Computed properties of TaNbAs2P2 (Cm)

TaNbAs2P2 was built from NbAsP (Cm; itself made from NbAs2 by substitution) by replacing 50% of the Nb by Ta in an ordered pattern.

How was it computed?
We optimised the atoms and lattice with plane-wave PBEsol in GPAW, keeping the symmetry. We then ran LAK (VASP) on the result. For comparison we relaxed it with the machine-learned potential PET-MAD-S 1.6.

Computing times, on virtual CPUs of a shared server
Method | k-points | One run
PBEsol (GPAW) | 9×9×2 | 2.3 min on 4 CPUs
LAK (VASP) | 9×9×2 | not given
PET-MAD-S 1.6 | n/a | under 1 s on 1 CPU
One run is the wall time to compute the 12-atom cell from scratch, at fixed geometry with those k-points, plus any analysis of its bands, orbitals and charges, which differs between methods.

The density of states is a broadened average over interpolated bands, and can be 20% or more from the value at the Fermi level itself. The formation energy's elemental references include orthorhombic P.

Where are the atoms?
The crystal is monoclinic (Cm). Its primitive cell in POSCAR format:
TaNbAs2P2
1.0
-1.6552 0.5529 -4.5149
1.6552 0.5529 -4.5149
0 -13.3654 -0.0062
P As Ta Nb
4 4 2 2
Direct
0.63 0.63 0.7623
0.8682 0.8682 0.7372
0.3545 0.3545 0.9427
0.8524 0.8524 0.4536
0.149 0.149 0.5597
0.1217 0.1217 0.2642
0.3769 0.3769 0.2351
0.6509 0.6509 0.0483
0.0595 0.0595 0.894
0.5573 0.5573 0.4066
0.4387 0.4387 0.6044
0.9409 0.9409 0.092

What does the calculation predict?
Method | Formation energy (eV/atom) | Volume per atom (Å³) | Bulk modulus (GPa) | Density of states within 0.4 eV of E_F (states/eV per atom)
PBEsol | −0.660 | 16.65 | n/a | 0.13
PET-MAD-S 1.6 | −0.646 | 17.12 | 127 | n/a
LAK | n/a | n/a | n/a | 0.09

It has no band gap in PBEsol.

What is known of its stability?
At 0 K, PET-MAD-S 1.6 finds no imaginary vibration in a supercell of 48 atoms.